Relaxed structures: SrF2

In SrF2, a fraction x of the F atoms was replaced by H. Every composition used one cell of 12 atoms with 8 of these sites, and the atoms and the lattice relaxed.

SrHF (F-43m), relaxed in r2SCAN (VASP):
{"group": "F-43m", "cell": {"a": 5.816}, "sites": [["F", "4d", 0.25, 0.25, 0.75], ["H", "4c", 0.25, 0.25, 0.25], ["Sr", "4a", 0, 0, 0]]}
